CaTe2O5 (C2/c)

This crystal was derived from CaSe2O5 (C2/c) by replacing Se by Te.

PBEsol: plane-wave DFT (VASP), gave the structure
HSE06: hybrid DFT (VASP), at the PBEsol geometry
MACE-MPA-0+D3(BJ): machine-learned potential, relaxed for itself
r2SCAN: meta-GGA DFT (VASP), at the PBEsol geometry

Computing times, on virtual CPUs of a shared Intel Xeon server
Method | k-points | One run
PBEsol (VASP) | 4×4×4 | 4 min on 2 CPUs
r2SCAN (VASP) | 4×4×4 | 6.3 min on 2 CPUs
OFR2 (VASP) | 4×4×4 | 3.2 min on 2 CPUs
HSE06 (VASP) | 2×2×2 | 1.6 min on 12 CPUs
HSE06+BSE (VASP) | 3×3×4 | 12 min on 16 CPUs
MACE-MPA-0+D3(BJ) | n/a | under 1 s on 1 CPU
One run is the wall time to compute the 16-atom cell from scratch, at fixed geometry with those k-points, plus any analysis of its bands, orbitals and charges, which differs between methods. The time of a method with +BSE in its name includes its semilocal bands and screening, but not the run whose gap it borrows.

Spin-orbit coupling is left out of the properties listed below, though the crystal holds Te.

data_CaTe2O5
_symmetry_space_group_name_H-M 'C2/c'
_symmetry_Int_Tables_number 15
_cell_length_a 8.556
_cell_length_b 11.478
_cell_length_c 5.686
_cell_angle_alpha 90
_cell_angle_beta 111.09
_cell_angle_gamma 90
loop_
_atom_site_label
_atom_site_fract_x
_atom_site_fract_y
_atom_site_fract_z
O1 0 0.6068 0.25
O2 0.1604 0.0647 0.1759
O3 0.3139 0.2926 0.3427
Ca1 0 0.0894 0.75
Te1 0.1586 0.6317 0.0683

Ca has 6 O at 2.29 to 2.37 Å; Te has 4 O at 1.87 to 2.32 Å.

Property | Method and value
Band gap (eV) | PBEsol gives 2.80, HSE06 gives 3.93, r2SCAN gives 3.18
Formation energy (eV/atom) | PBEsol gives −1.704, MACE-MPA-0+D3(BJ) gives −1.857
Volume per atom (Å³) | PBEsol gives 16.28, MACE-MPA-0+D3(BJ) gives 16.53
Bulk modulus (GPa) | MACE-MPA-0+D3(BJ) gives 45
Harmonic-mean electron mass (m_e) | PBEsol gives 0.908, r2SCAN gives 0.912
Harmonic-mean hole mass (m_e) | PBEsol gives 2.20, r2SCAN gives 2.20

In PBEsol the gap is indirect; the valence edge is mainly O p; the conduction edge is mainly Te p and O p. Excitons were added by the Bethe-Salpeter equation (HSE06+BSE, in VASP), on PBEsol bands moved rigidly to the gap of HSE06. In tests, such excitons' binding energies lay up to 35% above those of published calculations. The ions are held still. In a polar crystal their screening weakens the real binding, at times severalfold if it is well under 1 eV. The equation's k-mesh and limited bands can put its refractive index 5% off, or 10% near the absorption edge. HSE06's gap is often 1 to 3 eV too narrow in a wide-gap crystal, and about 1 eV in a thin film, which puts the excitons too low by as much, and an index up to 15% too high. In HSE06+BSE, the lowest direct exciton's binding energy is 0.70 eV, the lowest bright exciton's energy is 3.72 eV and the mean refractive index at 589 nm is 2.29. The binding energy counts from the smallest direct gap, and that exciton is dark or weak.

At 0 K, MACE-MPA-0+D3(BJ) finds no imaginary vibration in a supercell of 32 atoms.